Relaxed structures: SrRuZnP

Films of SrRuZnP were cut with (100) or (101) faces. Each has the bulk's composition, and bare surfaces. Indices refer to the conventional cell of the ordered crystal (P4/nmm). The in-plane lattice was held at the bulk's, and all atoms relaxed.

SrRuZnP (P4/nmm), relaxed in r2SCAN+D3(BJ)-ATM:
{"group": "P4/nmm", "origin": 2, "cell": {"a": 3.954, "c": 11.144}, "sites": [["P", "2c", 0.25, 0.25, 0.1077], ["Ru", "2a", 0.25, 0.75, 0], ["Sr", "2c", 0.25, 0.25, 0.7525], ["Zn", "2b", 0.25, 0.75, 0.5]]}

The (100) surface of SrRuZnP (P4/nmm), 11.8 Å film, relaxed in r2SCAN:
24
Lattice="3.9691 0 0 0 11.2134 0 0 0 22.857" pbc="T T F"
P 1.985 10.74 6.283
Ru 0 0.623 6.492
Sr 1.985 3.248 6.792
Sr 0 8.876 8
Zn 0 5.471 8.218
Ru 1.985 0.365 8.433
P 0 1.555 8.593
Zn 1.985 6.368 9.481
P 1.985 10.17 10.285
Ru 0 0.13 10.421
Zn 0 5.526 10.73
Sr 1.985 2.8 10.778
Zn 1.985 5.687 12.127
Sr 0 8.414 12.079
Ru 1.985 11.083 12.436
P 0 1.043 12.572
Zn 0 4.846 13.376
P 1.985 9.658 14.264
Ru 0 10.849 14.424
Zn 1.985 5.742 14.639
Sr 1.985 2.338 14.856
Sr 0 7.966 16.065
Ru 1.985 10.59 16.365
P 0 0.473 16.574

The (100) surface of SrRuZnP (P4/nmm), 11.8 Å film, relaxed in PBEsol:
24
Lattice="3.9428 0 0 0 11.0327 0 0 0 22.857" pbc="T T F"
P 1.971 10.587 6.293
Ru 0 0.653 6.517
Sr 1.971 3.192 6.785
Sr 0 8.764 8.011
Zn 0 5.37 8.231
Ru 1.971 0.376 8.451
P 0 1.576 8.617
Zn 1.971 6.362 9.512
P 1.971 9.985 10.284
Ru 0 0.133 10.428
Zn 0 5.415 10.728
Sr 1.971 2.762 10.782
Zn 1.971 5.617 12.129
Sr 0 8.271 12.075
Ru 1.971 10.9 12.429
P 0 1.048 12.573
Zn 0 4.671 13.345
P 1.971 9.456 14.24
Ru 0 10.656 14.406
Zn 1.971 5.662 14.626
Sr 1.971 2.269 14.846
Sr 0 7.84 16.072
Ru 1.971 10.38 16.34
P 0 0.446 16.564

The (100) surface of SrRuZnP (P4/nmm), 11.8 Å film, relaxed in r2SCAN+D3(BJ)-ATM:
24
Lattice="3.9534 0 0 0 11.1448 0 0 0 22.857" pbc="T T F"
P 1.977 10.672 6.292
Ru 0 0.632 6.498
Sr 1.977 3.25 6.798
Sr 0 8.817 8.007
Zn 0 5.447 8.228
Ru 1.977 0.368 8.439
P 0 1.561 8.6
Zn 1.977 6.362 9.501
P 1.977 10.099 10.285
Ru 0 0.131 10.424
Zn 0 5.482 10.729
Sr 1.977 2.788 10.783
Zn 1.977 5.663 12.128
Sr 0 8.357 12.074
Ru 1.977 11.014 12.433
P 0 1.046 12.572
Zn 0 4.783 13.356
P 1.977 9.583 14.257
Ru 0 10.777 14.418
Zn 1.977 5.698 14.629
Sr 1.977 2.328 14.85
Sr 0 7.895 16.059
Ru 1.977 10.513 16.359
P 0 0.473 16.565

The (101) surface of SrRuZnP (P4/nmm), 11.1 Å film, relaxed in r2SCAN:
24
Lattice="11.895 0 0 0 3.9691 0 0 0 23.0933" pbc="T T F"
P 10.208 0 6.448
Ru 11.228 1.985 6.88
Sr 1.846 0 7.695
Sr 8.012 1.985 7.76
Ru 10.578 0 8.721
Zn 5.35 0 8.768
P 11.712 1.985 9.136
Zn 3.963 1.985 9.449
P 8.793 0 10.199
Ru 9.907 1.985 10.603
Zn 3.86 0 10.897
Sr 6.647 1.985 11.536
Sr 0.533 0 11.557
Zn 3.32 1.985 12.197
Ru 9.168 0 12.49
P 10.282 1.985 12.895
Zn 3.217 0 13.645
P 7.363 0 13.958
Zn 1.83 1.985 14.325
Ru 8.498 1.985 14.372
Sr 11.063 0 15.333
Sr 5.334 1.985 15.399
Ru 7.847 0 16.213
P 8.867 1.985 16.646

The (101) surface of SrRuZnP (P4/nmm), 11.1 Å film, relaxed in PBEsol:
24
Lattice="11.7161 0 0 0 3.9428 0 0 0 23.0933" pbc="T T F"
P 10.112 0 6.461
Ru 11.129 1.971 6.915
Sr 1.858 0 7.72
Sr 7.968 1.971 7.77
Ru 10.451 0 8.741
Zn 5.397 0 8.857
P 11.589 1.971 9.171
Zn 3.931 1.971 9.438
P 8.65 0 10.192
Ru 9.768 1.971 10.612
Zn 3.816 0 10.897
Sr 6.546 1.971 11.533
Sr 0.526 0 11.561
Zn 3.256 1.971 12.197
Ru 9.02 0 12.482
P 10.139 1.971 12.901
Zn 3.141 0 13.655
P 7.199 0 13.923
Zn 1.675 1.971 14.237
Ru 8.338 1.971 14.352
Sr 10.82 0 15.323
Sr 5.214 1.971 15.373
Ru 7.659 0 16.179
P 8.676 1.971 16.632

The (101) surface of SrRuZnP (P4/nmm), 11.1 Å film, relaxed in r2SCAN+D3(BJ)-ATM:
24
Lattice="11.8252 0 0 0 3.9534 0 0 0 23.0933" pbc="T T F"
P 10.144 0 6.452
Ru 11.172 1.977 6.884
Sr 1.854 0 7.7
Sr 7.953 1.977 7.765
Ru 10.517 0 8.724
Zn 5.333 0 8.782
P 11.655 1.977 9.141
Zn 3.938 1.977 9.453
P 8.733 0 10.2
Ru 9.85 1.977 10.604
Zn 3.842 0 10.899
Sr 6.599 1.977 11.542
Sr 0.539 0 11.551
Zn 3.296 1.977 12.194
Ru 9.113 0 12.489
P 10.23 1.977 12.893
Zn 3.199 0 13.64
P 7.308 0 13.953
Zn 1.805 1.977 14.312
Ru 8.446 1.977 14.37
Sr 11.01 0 15.328
Sr 5.284 1.977 15.393
Ru 7.791 0 16.21
P 8.819 1.977 16.641
